Computed properties of Ta2MoGe2Si4 (C2)

The starting structure is that of TaSi2 (P6_222), with 1/3 of the Ta replaced by Mo and 1/3 of the Si replaced by Ge in one ordered arrangement.

How was it computed?
The geometry is from r2SCAN (VASP, 500 eV cutoff) under symmetry constraints. Values from PBEsol (VASP) and the machine-learned potential PET-OMat-S follow a separate relaxation.

Computing times, on virtual CPUs of a shared Intel Xeon server
Method | k-points | One run
r2SCAN (VASP) | 8×8×5 | not given
r2SCAN (GPAW) | 8×8×5 | 2.4 min on 8 CPUs
PBEsol (VASP) | 8×8×5 | not given
mBEEF (VASP) | 8×8×5 | not given
MS2 (VASP) | 8×8×5 | not given
PET-OMat-S | n/a | under 1 s on 1 CPU
PBEsol+DMFT (w2dynamics) | 8×8×6 | not given
One run is the wall time to compute the 9-atom cell from scratch, at fixed geometry with those k-points, plus any analysis of its bands, orbitals and charges, which differs between methods. DMFT's k-points and times are for primitive cells, which can have fewer atoms, and one run covers its bands and all the iterations of its loop.

The density of states is a broadened average over interpolated bands, and can be 20% or more from the value at the Fermi level itself. The k-mesh alone can make changes of about 3% in the density of states, so its trend here is hardly resolved.

Where are the atoms?
data_Ta2MoGe2Si4
_symmetry_space_group_name_H-M 'C2'
_symmetry_Int_Tables_number 5
_cell_length_a 4.77
_cell_length_b 8.361
_cell_length_c 6.598
_cell_angle_alpha 90
_cell_angle_beta 90.12
_cell_angle_gamma 90
loop_
_atom_site_label
_atom_site_fract_x
_atom_site_fract_y
_atom_site_fract_z
Si1 0.2411 0.0812 0.6741
Si2 0 0.16 0
Si3 0 0.838 0
Ge1 0.2561 0.4206 0.6675
Mo1 0 0.502 0
Ta1 0.2501 0.2482 0.3328

What is known of its stability?
At 0 K, PET-OMat-S finds no imaginary vibration in a supercell of 72 atoms.

What does the calculation predict?
Method | Formation energy (eV/atom) | Volume per atom (Å³) | Bulk modulus (GPa) | Density of states at E_F (states/eV per atom)
r2SCAN | −0.304 | 14.62 | n/a | 0.29
PBEsol | −0.441 | 14.48 | n/a | 0.33
PET-OMat-S | −0.342 | 14.87 | 178 | n/a

It has no band gap in r2SCAN, and the states at the Fermi level are mainly Ta d and Mo d. Dynamical mean-field theory (PBEsol+DMFT in w2dynamics; U = 3.2 eV and J = 0.53 eV on Mo d) describes the paramagnet at 600 K. Such results depend on U and J. The paramagnet is a Fermi liquid. It has a mass enhancement of 1.0 and no large unscreened d moment.